Relaxed structures: ScSbSe

In ScSbSe, every Se atom was replaced by S or Te. Each began in the structure of ScSbSe, and the atoms and the lattice relaxed within its symmetry.

ScSbSe (P4/nmm), relaxed in SOGGA (VASP):
{"group": "P4/nmm", "origin": 2, "cell": {"a": 3.77, "c": 9.63}, "sites": [["Sb", "2c", 0.25, 0.25, 0.5647], ["Sc", "2c", 0.25, 0.25, 0.8763], ["Se", "2c", 0.25, 0.25, 0.1559]]}

ScSbSe (P4/nmm), relaxed in vdW-DF-cx (Quantum ESPRESSO):
{"group": "P4/nmm", "origin": 2, "cell": {"a": 3.804, "c": 9.692}, "sites": [["Sb", "2c", 0.25, 0.25, 0.5634], ["Sc", "2c", 0.25, 0.25, 0.8738], ["Se", "2c", 0.25, 0.25, 0.1525]]}

ScSbSe (P4/nmm), relaxed in rSCAN (VASP):
{"group": "P4/nmm", "origin": 2, "cell": {"a": 3.859, "c": 9.832}, "sites": [["Sb", "2c", 0.25, 0.25, 0.5587], ["Sc", "2c", 0.25, 0.25, 0.8671], ["Se", "2c", 0.25, 0.25, 0.1443]]}

ScSbSe (P4/nmm), relaxed in HSE06 (our DFT code):
{"group": "P4/nmm", "origin": 2, "cell": {"a": 3.846, "c": 9.707}, "sites": [["Sb", "2c", 0.25, 0.25, 0.5582], ["Sc", "2c", 0.25, 0.25, 0.8684], ["Se", "2c", 0.25, 0.25, 0.1476]]}

ScSbS (P4/nmm), relaxed in PBEsol (our DFT code):
{"group": "P4/nmm", "origin": 2, "cell": {"a": 3.657, "c": 9.733}, "sites": [["S", "2c", 0.25, 0.25, 0.1405], ["Sb", "2c", 0.25, 0.25, 0.5683], ["Sc", "2c", 0.25, 0.25, 0.8772]]}

ScSbS (P4/nmm), relaxed in SOGGA (VASP):
{"group": "P4/nmm", "origin": 2, "cell": {"a": 3.642, "c": 9.672}, "sites": [["S", "2c", 0.25, 0.25, 0.143], ["Sb", "2c", 0.25, 0.25, 0.5692], ["Sc", "2c", 0.25, 0.25, 0.8782]]}

ScSbS (P4/nmm), relaxed in vdW-DF-cx (Quantum ESPRESSO):
{"group": "P4/nmm", "origin": 2, "cell": {"a": 3.673, "c": 9.722}, "sites": [["S", "2c", 0.25, 0.25, 0.1409], ["Sb", "2c", 0.25, 0.25, 0.5683], ["Sc", "2c", 0.25, 0.25, 0.8767]]}

ScSbS (P4/nmm), relaxed in rSCAN (VASP):
{"group": "P4/nmm", "origin": 2, "cell": {"a": 3.717, "c": 9.857}, "sites": [["S", "2c", 0.25, 0.25, 0.1353], ["Sb", "2c", 0.25, 0.25, 0.5647], ["Sc", "2c", 0.25, 0.25, 0.873]]}

ScSbS (P4/nmm), relaxed in HSE06 (our DFT code):
{"group": "P4/nmm", "origin": 2, "cell": {"a": 3.707, "c": 9.765}, "sites": [["S", "2c", 0.25, 0.25, 0.137], ["Sb", "2c", 0.25, 0.25, 0.5643], ["Sc", "2c", 0.25, 0.25, 0.8742]]}

ScSbTe (P4/nmm), relaxed in r2SCAN (our DFT code):
{"group": "P4/nmm", "origin": 2, "cell": {"a": 4.084, "c": 9.94}, "sites": [["Sb", "2c", 0.25, 0.25, 0.5513], ["Sc", "2c", 0.25, 0.25, 0.8584], ["Te", "2c", 0.25, 0.25, 0.1558]]}

ScSbTe (P4/nmm), relaxed in PBEsol (our DFT code):
{"group": "P4/nmm", "origin": 2, "cell": {"a": 3.998, "c": 9.705}, "sites": [["Sb", "2c", 0.25, 0.25, 0.557], ["Sc", "2c", 0.25, 0.25, 0.8719], ["Te", "2c", 0.25, 0.25, 0.1715]]}

ScSbTe (P4/nmm), relaxed in SOGGA (VASP):
{"group": "P4/nmm", "origin": 2, "cell": {"a": 3.971, "c": 9.633}, "sites": [["Sb", "2c", 0.25, 0.25, 0.5584], ["Sc", "2c", 0.25, 0.25, 0.8754], ["Te", "2c", 0.25, 0.25, 0.177]]}

ScSbTe (P4/nmm), relaxed in vdW-DF-cx (Quantum ESPRESSO):
{"group": "P4/nmm", "origin": 2, "cell": {"a": 4.018, "c": 9.719}, "sites": [["Sb", "2c", 0.25, 0.25, 0.5568], ["Sc", "2c", 0.25, 0.25, 0.8708], ["Te", "2c", 0.25, 0.25, 0.1703]]}

ScSbTe (P4/nmm), relaxed in rSCAN (VASP):
{"group": "P4/nmm", "origin": 2, "cell": {"a": 4.085, "c": 9.93}, "sites": [["Sb", "2c", 0.25, 0.25, 0.5518], ["Sc", "2c", 0.25, 0.25, 0.8596], ["Te", "2c", 0.25, 0.25, 0.1571]]}

ScSbTe (P4/nmm), relaxed in HSE06 (our DFT code):
{"group": "P4/nmm", "origin": 2, "cell": {"a": 4.06, "c": 9.788}, "sites": [["Sb", "2c", 0.25, 0.25, 0.5513], ["Sc", "2c", 0.25, 0.25, 0.862], ["Te", "2c", 0.25, 0.25, 0.1622]]}

ScSbTe (P4/nmm), held on the lattice of ScSbSe, relaxed in r2SCAN (our DFT code):
{"group": "P4/nmm", "origin": 2, "cell": {"a": 3.858, "c": 9.83}, "sites": [["Sb", "2c", 0.25, 0.25, 0.56], ["Sc", "2c", 0.25, 0.25, 0.877], ["Te", "2c", 0.25, 0.25, 0.1742]]}

ScSbTe (P4/nmm), held on the lattice of ScSbSe, relaxed in PBEsol (our DFT code):
{"group": "P4/nmm", "origin": 2, "cell": {"a": 3.787, "c": 9.7}, "sites": [["Sb", "2c", 0.25, 0.25, 0.5644], ["Sc", "2c", 0.25, 0.25, 0.8844], ["Te", "2c", 0.25, 0.25, 0.1832]]}

ScSbTe (P4/nmm), held on the lattice of ScSbSe, relaxed in SOGGA (VASP):
{"group": "P4/nmm", "origin": 2, "cell": {"a": 3.77, "c": 9.63}, "sites": [["Sb", "2c", 0.25, 0.25, 0.5655], ["Sc", "2c", 0.25, 0.25, 0.886], ["Te", "2c", 0.25, 0.25, 0.1869]]}

ScSbTe (P4/nmm), held on the lattice of ScSbSe, relaxed in vdW-DF-cx (Quantum ESPRESSO):
{"group": "P4/nmm", "origin": 2, "cell": {"a": 3.804, "c": 9.692}, "sites": [["Sb", "2c", 0.25, 0.25, 0.5644], ["Sc", "2c", 0.25, 0.25, 0.8841], ["Te", "2c", 0.25, 0.25, 0.1833]]}

ScSbTe (P4/nmm), held on the lattice of ScSbSe, relaxed in rSCAN (VASP):
{"group": "P4/nmm", "origin": 2, "cell": {"a": 3.859, "c": 9.832}, "sites": [["Sb", "2c", 0.25, 0.25, 0.5604], ["Sc", "2c", 0.25, 0.25, 0.877], ["Te", "2c", 0.25, 0.25, 0.1746]]}

ScSbTe (P4/nmm), held on the lattice of ScSbSe, relaxed in HSE06 (our DFT code):
{"group": "P4/nmm", "origin": 2, "cell": {"a": 3.845, "c": 9.711}, "sites": [["Sb", "2c", 0.25, 0.25, 0.5593], ["Sc", "2c", 0.25, 0.25, 0.8764], ["Te", "2c", 0.25, 0.25, 0.1772]]}
